Relaxed structures: W2MoReSe8

In W2MoReSe8, every Se atom was replaced by S or Te. Each began in the structure of W2MoReSe8, and the atoms and the lattice relaxed within its symmetry.

W2MoReSe8 (Pmm2), relaxed in LDA (SIESTA):
{"group": "Pmm2", "cell": {"a": 3.242, "b": 12.727, "c": 5.654}, "sites": [["Mo", "1c", 0.5, 0, 0.3075], ["Re", "1a", 0, 0, 0.8596], ["Se", "2g", 0, 0.1393, 0.1677], ["Se", "2g", 0, 0.3669, 0.8335], ["Se", "2h", 0.5, 0.1256, 0.6646], ["Se", "2h", 0.5, 0.3674, 0.3342], ["W", "1b", 0, 0.5, 0.1659], ["W", "1d", 0.5, 0.5, 0.6672]]}

W2MoReS8 (Pmm2), relaxed in r2SCAN+rVV10 (VASP):
{"group": "Pmm2", "cell": {"a": 3.168, "b": 12.418, "c": 5.51}, "sites": [["Mo", "1c", 0.5, 0, 0.3151], ["Re", "1a", 0, 0, 0.8526], ["S", "2g", 0, 0.1293, 0.1674], ["S", "2g", 0, 0.374, 0.8328], ["S", "2h", 0.5, 0.1202, 0.6668], ["S", "2h", 0.5, 0.3741, 0.3331], ["W", "1b", 0, 0.5, 0.1659], ["W", "1d", 0.5, 0.5, 0.6662]]}

W2MoReS8 (Pmm2), relaxed in rev-vdW-DF2 (VASP):
{"group": "Pmm2", "cell": {"a": 3.156, "b": 12.359, "c": 5.496}, "sites": [["Mo", "1c", 0.5, 0, 0.3146], ["Re", "1a", 0, 0, 0.8534], ["S", "2g", 0, 0.132, 0.1679], ["S", "2g", 0, 0.372, 0.8329], ["S", "2h", 0.5, 0.1223, 0.6659], ["S", "2h", 0.5, 0.3722, 0.3332], ["W", "1b", 0, 0.5, 0.1659], ["W", "1d", 0.5, 0.5, 0.6662]]}

W2MoReS8 (Pmm2), relaxed in LDA (SIESTA):
{"group": "Pmm2", "cell": {"a": 3.111, "b": 11.982, "c": 5.415}, "sites": [["Mo", "1c", 0.5, 0, 0.3146], ["Re", "1a", 0, 0, 0.8526], ["S", "2g", 0, 0.1356, 0.1669], ["S", "2g", 0, 0.3687, 0.8334], ["S", "2h", 0.5, 0.1257, 0.6659], ["S", "2h", 0.5, 0.3688, 0.3337], ["W", "1b", 0, 0.5, 0.1663], ["W", "1d", 0.5, 0.5, 0.6667]]}

W2MoReTe8 (Pmm2), relaxed in rev-vdW-DF2 (VASP):
{"group": "Pmm2", "cell": {"a": 3.49, "b": 14.225, "c": 6.143}, "sites": [["Mo", "1c", 0.5, 0, 0.2908], ["Re", "1a", 0, 0, 0.8796], ["Te", "2g", 0, 0.1392, 0.17], ["Te", "2g", 0, 0.3705, 0.8324], ["Te", "2h", 0.5, 0.1159, 0.6634], ["Te", "2h", 0.5, 0.3721, 0.334], ["W", "1b", 0, 0.5, 0.1629], ["W", "1d", 0.5, 0.5, 0.6674]]}

W2MoReTe8 (Pmm2), relaxed in LDA (SIESTA):
{"group": "Pmm2", "cell": {"a": 3.451, "b": 13.814, "c": 6.068}, "sites": [["Mo", "1c", 0.5, 0, 0.2901], ["Re", "1a", 0, 0, 0.8809], ["Te", "2g", 0, 0.1433, 0.171], ["Te", "2g", 0, 0.3666, 0.8316], ["Te", "2h", 0.5, 0.1191, 0.6636], ["Te", "2h", 0.5, 0.369, 0.3337], ["W", "1b", 0, 0.5, 0.161], ["W", "1d", 0.5, 0.5, 0.6681]]}

W2MoReS8 (Pmm2), held on the lattice of W2MoReSe8, relaxed in r2SCAN+rVV10 (VASP):
{"group": "Pmm2", "cell": {"a": 3.29, "b": 13.151, "c": 5.737}, "sites": [["Mo", "1c", 0.5, 0, 0.323], ["Re", "1a", 0, 0, 0.8434], ["S", "2g", 0, 0.1155, 0.1646], ["S", "2g", 0, 0.384, 0.833], ["S", "2h", 0.5, 0.1104, 0.6701], ["S", "2h", 0.5, 0.384, 0.333], ["W", "1b", 0, 0.5, 0.166], ["W", "1d", 0.5, 0.5, 0.6661]]}

W2MoReS8 (Pmm2), held on the lattice of W2MoReSe8, relaxed in rev-vdW-DF2 (VASP):
{"group": "Pmm2", "cell": {"a": 3.279, "b": 13.103, "c": 5.726}, "sites": [["Mo", "1c", 0.5, 0, 0.3208], ["Re", "1a", 0, 0, 0.8458], ["S", "2g", 0, 0.1177, 0.1652], ["S", "2g", 0, 0.3825, 0.8331], ["S", "2h", 0.5, 0.1117, 0.6693], ["S", "2h", 0.5, 0.3825, 0.3331], ["W", "1b", 0, 0.5, 0.1659], ["W", "1d", 0.5, 0.5, 0.6661]]}

W2MoReS8 (Pmm2), held on the lattice of W2MoReSe8, relaxed in LDA (SIESTA):
{"group": "Pmm2", "cell": {"a": 3.242, "b": 12.73, "c": 5.654}, "sites": [["Mo", "1c", 0.5, 0, 0.3201], ["Re", "1a", 0, 0, 0.8467], ["S", "2g", 0, 0.1206, 0.1649], ["S", "2g", 0, 0.38, 0.8331], ["S", "2h", 0.5, 0.1138, 0.6695], ["S", "2h", 0.5, 0.38, 0.3331], ["W", "1b", 0, 0.5, 0.1659], ["W", "1d", 0.5, 0.5, 0.6661]]}
